Relaxed structures: Cd3ZnTe2Se2

A uniaxial stress strained Cd3ZnTe2Se2 along [001]. Positive strain is tensile. Indices refer to the conventional cell of the ordered crystal (Amm2). The atoms and the rest of the lattice relaxed, so that the only stress is the imposed one.

Cd3ZnTe2Se2 (Amm2), relaxed in vdW-DF-cx (SIESTA):
{"group": "Amm2", "cell": {"a": 4.356, "b": 8.835, "c": 12.277}, "sites": [["Cd", "2a", 0, 0, 0.5084], ["Cd", "4e", 0.5, 0.2445, 0.2396], ["Se", "2b", 0.5, 0, 0.1131], ["Se", "2b", 0.5, 0, 0.628], ["Te", "4d", 0, 0.2406, 0.8814], ["Zn", "2a", 0, 0, 0.0085]]}

Cd3ZnTe2Se2 (Amm2), -1.2% uniaxial strain along [001], relaxed in r2SCAN (VASP):
{"group": "Amm2", "cell": {"a": 4.416, "b": 8.907, "c": 12.298}, "sites": [["Cd", "2a", 0, 0, 0.5094], ["Cd", "4e", 0.5, 0.245, 0.2405], ["Se", "2b", 0.5, 0, 0.1128], ["Se", "2b", 0.5, 0, 0.6279], ["Te", "4d", 0, 0.241, 0.8812], ["Zn", "2a", 0, 0, 0.0064]]}

Cd3ZnTe2Se2 (Amm2), -1.2% uniaxial strain along [001], relaxed in PBEsol (VASP):
{"group": "Amm2", "cell": {"a": 4.38, "b": 8.831, "c": 12.201}, "sites": [["Cd", "2a", 0, 0, 0.5085], ["Cd", "4e", 0.5, 0.2454, 0.2407], ["Se", "2b", 0.5, 0, 0.1134], ["Se", "2b", 0.5, 0, 0.6274], ["Te", "4d", 0, 0.2406, 0.8811], ["Zn", "2a", 0, 0, 0.0073]]}

Cd3ZnTe2Se2 (Amm2), -1.2% uniaxial strain along [001], relaxed in vdW-DF-cx (SIESTA):
{"group": "Amm2", "cell": {"a": 4.379, "b": 8.876, "c": 12.133}, "sites": [["Cd", "2a", 0, 0, 0.5093], ["Cd", "4e", 0.5, 0.2438, 0.2395], ["Se", "2b", 0.5, 0, 0.1123], ["Se", "2b", 0.5, 0, 0.6287], ["Te", "4d", 0, 0.2411, 0.8814], ["Zn", "2a", 0, 0, 0.0078]]}

Cd3ZnTe2Se2 (Amm2), -2.4% uniaxial strain along [001], relaxed in r2SCAN (VASP):
{"group": "Amm2", "cell": {"a": 4.438, "b": 8.95, "c": 12.149}, "sites": [["Cd", "2a", 0, 0, 0.5093], ["Cd", "4e", 0.5, 0.2451, 0.2404], ["Se", "2b", 0.5, 0, 0.1129], ["Se", "2b", 0.5, 0, 0.6278], ["Te", "4d", 0, 0.2407, 0.8813], ["Zn", "2a", 0, 0, 0.0067]]}

Cd3ZnTe2Se2 (Amm2), -2.4% uniaxial strain along [001], relaxed in PBEsol (VASP):
{"group": "Amm2", "cell": {"a": 4.401, "b": 8.873, "c": 12.053}, "sites": [["Cd", "2a", 0, 0, 0.5086], ["Cd", "4e", 0.5, 0.2454, 0.2405], ["Se", "2b", 0.5, 0, 0.1133], ["Se", "2b", 0.5, 0, 0.6273], ["Te", "4d", 0, 0.2405, 0.8811], ["Zn", "2a", 0, 0, 0.0075]]}

Cd3ZnTe2Se2 (Amm2), -2.4% uniaxial strain along [001], relaxed in vdW-DF-cx (SIESTA):
{"group": "Amm2", "cell": {"a": 4.402, "b": 8.919, "c": 11.985}, "sites": [["Cd", "2a", 0, 0, 0.5099], ["Cd", "4e", 0.5, 0.2436, 0.2393], ["Se", "2b", 0.5, 0, 0.112], ["Se", "2b", 0.5, 0, 0.6289], ["Te", "4d", 0, 0.2413, 0.8815], ["Zn", "2a", 0, 0, 0.0076]]}

Cd3ZnTe2Se2 (Amm2), -3.6% uniaxial strain along [001], relaxed in r2SCAN (VASP):
{"group": "Amm2", "cell": {"a": 4.46, "b": 8.995, "c": 11.999}, "sites": [["Cd", "2a", 0, 0, 0.5091], ["Cd", "4e", 0.5, 0.2454, 0.2402], ["Se", "2b", 0.5, 0, 0.1131], ["Se", "2b", 0.5, 0, 0.6275], ["Te", "4d", 0, 0.2404, 0.8814], ["Zn", "2a", 0, 0, 0.0072]]}

Cd3ZnTe2Se2 (Amm2), -3.6% uniaxial strain along [001], relaxed in PBEsol (VASP):
{"group": "Amm2", "cell": {"a": 4.424, "b": 8.916, "c": 11.905}, "sites": [["Cd", "2a", 0, 0, 0.5088], ["Cd", "4e", 0.5, 0.2453, 0.2404], ["Se", "2b", 0.5, 0, 0.1132], ["Se", "2b", 0.5, 0, 0.6274], ["Te", "4d", 0, 0.2405, 0.8812], ["Zn", "2a", 0, 0, 0.0075]]}

Cd3ZnTe2Se2 (Amm2), -3.6% uniaxial strain along [001], relaxed in vdW-DF-cx (SIESTA):
{"group": "Amm2", "cell": {"a": 4.424, "b": 8.969, "c": 11.838}, "sites": [["Cd", "2a", 0, 0, 0.5104], ["Cd", "4e", 0.5, 0.2432, 0.239], ["Se", "2b", 0.5, 0, 0.1116], ["Se", "2b", 0.5, 0, 0.6295], ["Te", "4d", 0, 0.2414, 0.8815], ["Zn", "2a", 0, 0, 0.0075]]}

Cd3ZnTe2Se2 (Amm2), -3.6% uniaxial strain along [001], other dimensions held, relaxed in r2SCAN (VASP):
{"group": "Amm2", "cell": {"a": 4.395, "b": 8.864, "c": 11.999}, "sites": [["Cd", "2a", 0, 0, 0.5098], ["Cd", "4e", 0.5, 0.244, 0.2401], ["Se", "2b", 0.5, 0, 0.1119], ["Se", "2b", 0.5, 0, 0.6285], ["Te", "4d", 0, 0.2408, 0.8814], ["Zn", "2a", 0, 0, 0.0068]]}

Cd3ZnTe2Se2 (Amm2), -3.6% uniaxial strain along [001], other dimensions held, relaxed in PBEsol (VASP):
{"group": "Amm2", "cell": {"a": 4.358, "b": 8.789, "c": 11.905}, "sites": [["Cd", "2a", 0, 0, 0.509], ["Cd", "4e", 0.5, 0.2443, 0.2403], ["Se", "2b", 0.5, 0, 0.1124], ["Se", "2b", 0.5, 0, 0.6281], ["Te", "4d", 0, 0.2405, 0.8812], ["Zn", "2a", 0, 0, 0.0076]]}

Cd3ZnTe2Se2 (Amm2), -3.6% uniaxial strain along [001], other dimensions held, relaxed in vdW-DF-cx (SIESTA):
{"group": "Amm2", "cell": {"a": 4.356, "b": 8.835, "c": 11.838}, "sites": [["Cd", "2a", 0, 0, 0.5108], ["Cd", "4e", 0.5, 0.2419, 0.2391], ["Se", "2b", 0.5, 0, 0.1106], ["Se", "2b", 0.5, 0, 0.6305], ["Te", "4d", 0, 0.2418, 0.8814], ["Zn", "2a", 0, 0, 0.0071]]}
